Zr4MoPd (P4/mmm)

This crystal was built from Ti4MoPd (P4/mmm) by replacing Ti by Zr.

We optimised the atoms and lattice with plane-wave r2SCAN, keeping the symmetry. For comparison we relaxed it with PBEsol.

Computing times, on virtual CPUs of a shared Intel Xeon server
Method | k-points | One run
r2SCAN | 12×12×4 | 1.7 min on 1 CPU
PBEsol | 12×12×4 | 78 s on 1 CPU
r2SCAN+SOC | 12×12×4 | 2.3 min on 2 CPUs
HSE06 | 10×10×3 | 1.8 min on 4 CPUs
One run is the wall time to compute the 6-atom cell from scratch, at fixed geometry with those k-points, plus any analysis of its bands, orbitals and charges, which differs between methods.

The plasma energy is the unscreened one, from the bands' slopes on the Fermi surface, which was sampled on a fine grid of its own, and not on the k-mesh. It is not the plasmon's energy, which is shifted by transitions between bands. Among metals that have been measured, Drude fits to optical data mostly come within 10% of such values for simple and noble metals. They are up to about 40% lower for transition metals and their compounds, and lower still for strongly correlated ones. The mean over directions is a root mean square. The product ρλ of resistivity and mean free path follows from the Fermi surface alone, which was sampled on a fine grid of its own, and not on the k-mesh. It assumes one mean free path λ for all electrons, and gives neither ρ nor λ by itself. The smaller it is, the less resistivity a thin film's or wire's surfaces add. As a guide to real films it is rough: among metals that have been measured, fits to resistivity against thickness match it for some, and are larger for most, at times tenfold. The mean over directions is a harmonic one, and can be far from the value in any one direction: here the values in the basal plane and along c differ by a factor of up to 1.6.

The crystal is tetragonal (P4/mmm). Its primitive cell in POSCAR format:
Zr4MoPd
1.0
3.3818 0 0
0 3.3818 0
0 0 10.4223
Zr Mo Pd
4 1 1
Direct
0 0 0.3424
0 0 0.6576
0.5 0.5 0.153
0.5 0.5 0.847
0 0 0
0.5 0.5 0.5

Formation energy (eV/atom): r2SCAN gives −0.218, PBEsol gives −0.240
Volume per atom (Å³): r2SCAN gives 19.87, PBEsol gives 19.19
Drude plasma energy (mean over directions), in eV: r2SCAN gives 4.37, PBEsol gives 4.63
Resistivity times mean free path, ρλ (mean over directions), in 10⁻¹⁶ Ω m²: r2SCAN gives 9.69, PBEsol gives 8.84

It has no band gap in r2SCAN, and the states at the Fermi level are mainly Zr d and Mo d. It has none in HSE06 either.

At 0 K, PBEsol finds an imaginary vibration in a supercell of 192 atoms, which may only come from too few k-points.